HfNbTa2Ge2 (Cmcm)

This crystal was derived from HfTaGe (I4/mmm) by replacing 50% of the Hf by Nb in an ordered pattern.

How was it computed?
The DFT code relaxed the cell in r2SCAN, with the DFT code's soft PAW datasets, plane waves to 500 eV, Gaussian smearing of 0.1 eV. A copy was also relaxed with the hybrid HSE06, PBEsol and the machine-learned potential MACE-MPA-0.

Computing times, on virtual CPUs of a shared Intel Xeon server
Method | k-points | One run
r2SCAN | 6×6×6 | 2.2 min on 2 CPUs
PBEsol | 6×6×6 | 2.4 min on 1 CPU
r2SCAN (second run) | 6×6×6 | 5.2 min on 4 CPUs
HSE06 | 6×6×6 | 2 min on 12 CPUs
MACE-MPA-0 | n/a | under 1 s on 1 CPU
One run is the wall time to compute the 12-atom cell from scratch, at fixed geometry with those k-points, plus any analysis of its bands, orbitals and charges, which differs between methods.

HSE06 tends to make a metal's bands too wide and its moments too large, so a GGA is often nearer to measurement. The density of states is a broadened average over interpolated bands, and can be 20% or more from the value at the Fermi level itself.

Where are the atoms?
data_HfNbTa2Ge2
_symmetry_space_group_name_H-M 'Cmcm'
_symmetry_Int_Tables_number 63
_cell_length_a 5.415
_cell_length_b 14.513
_cell_length_c 5.418
_cell_angle_alpha 90
_cell_angle_beta 90
_cell_angle_gamma 90
loop_
_atom_site_label
_atom_site_fract_x
_atom_site_fract_y
_atom_site_fract_z
Ge1 0 0.1116 0.25
Ge2 0 0.3864 0.25
Nb1 0 0.0757 0.75
Hf1 0 0.574 0.25
Ta1 0.25 0.25 0

What does the calculation predict?
Property | r2SCAN | HSE06 | PBEsol | MACE-MPA-0
Formation energy (eV/atom) | −0.510 | −0.557 | −0.500 | −0.449
Volume per atom (Å³) | 17.74 | 17.69 | 17.41 | 17.89
Bulk modulus (GPa) | n/a | n/a | 179 | 177
Density of states within 0.4 eV of E_F (states/eV per atom) | 0.40 | 0.32 | 0.47 | n/a
Shear modulus (GPa) | n/a | n/a | 64 | 49
Debye temperature from elasticity (K) | n/a | n/a | 293 | 258

It has no band gap in r2SCAN, and the states at the Fermi level are mainly Nb d and Ta d. It has none in HSE06 either.

What is known of its stability?
At 0 K, r2SCAN finds it unstable, with imaginary vibration at the zone centre (down to 43i cm⁻¹).